Computed properties of Sr2Ni2S5O (Amm2)

This crystal was modelled from SrNiO3 (P63/mmc) by replacing 83.3% of the O by S in an ordered pattern.

Method
Our DFT code relaxed the cell in r2SCAN, with our DFT code's soft PAW datasets, plane waves to 500 eV, Gaussian smearing of 0.1 eV. That geometry also served for LDA (VASP). A copy was also relaxed with PBEsol (our DFT code) and the machine-learned potential PET-MAD-S 1.6.

Computing times, on virtual CPUs of a shared AMD EPYC server
Method | k-points | One run
r2SCAN (our DFT code) | 6×6×6 | 2 min on 1 CPU
r2SCAN (VASP) | 6×6×6 | not given
PBEsol (our DFT code) | 6×6×6 | 79 s on 1 CPU
LDA (VASP) | 6×6×6 | not given
r2SCAN (our DFT code, second run) | 6×6×6 | 74 s on 1 CPU
TASK (VASP) | 6×6×6 | not given
HSE06 (our DFT code) | 4×4×4 | 2 min on 2 CPUs
HSE12 (our DFT code) | 4×4×4 | 2.2 min on 2 CPUs
PET-MAD-S 1.6 | n/a | under 1 s on 1 CPU
PBEsol+DMFT (w2dynamics) | 6×6×6 | not given
One run is the wall time to compute the 10-atom cell from scratch, at fixed geometry with those k-points, plus any analysis of its bands, orbitals and charges, which differs between methods. DMFT's k-points and times are for primitive cells, which can have fewer atoms, and one run covers its bands and all the iterations of its loop.

A machine-learned potential finds that this structure, once disturbed, distorts and gains at least 63 meV per atom. The properties listed below are for a state with no moment on Ni. The formation energy's elemental references include the S8 molecule. The density of states is a broadened average over interpolated bands, and can be 20% or more from the value at the Fermi level itself.

Structure
data_Sr2Ni2S5O
_symmetry_space_group_name_H-M 'Amm2'
_symmetry_Int_Tables_number 38
_cell_length_a 5.704
_cell_length_b 5.772
_cell_length_c 11.342
_cell_angle_alpha 90
_cell_angle_beta 90
_cell_angle_gamma 90
loop_
_atom_site_label
_atom_site_fract_x
_atom_site_fract_y
_atom_site_fract_z
S1 0 0.2456 0.1021
S2 0.5 0.2419 0.4026
S3 0 0 0.8625
O1 0.5 0 0.1209
Ni1 0.2641 0 0.0048
Sr1 0 0 0.3478
Sr2 0.5 0 0.6498

Properties
Property | r2SCAN | PBEsol | PET-MAD-S 1.6 | LDA
Formation energy (eV/atom) | −1.123 | −1.024 | n/a | n/a
Volume per atom (Å³) | 18.67 | 17.83 | 18.68 | n/a
Density of states within 0.4 eV of E_F (states/eV per atom) | 0.40 | 0.50 | n/a | 0.53

It has no band gap in r2SCAN, and the states at the Fermi level are mainly S p and Ni d. Dynamical mean-field theory (PBEsol+DMFT in w2dynamics; U = 8.9 eV and J = 0.93 eV on Ni d; a static U of 8 eV on O p and 3 eV on S p) describes the paramagnet at 600 K. Such results depend on U and J, and some true Mott insulators stay metals. The paramagnet is a Fermi liquid. It has a mass enhancement of 1.2 and no large unscreened d moment.

Stability
At 0 K, PBEsol finds it unstable, with imaginary vibration at the zone centre (down to 69i cm⁻¹).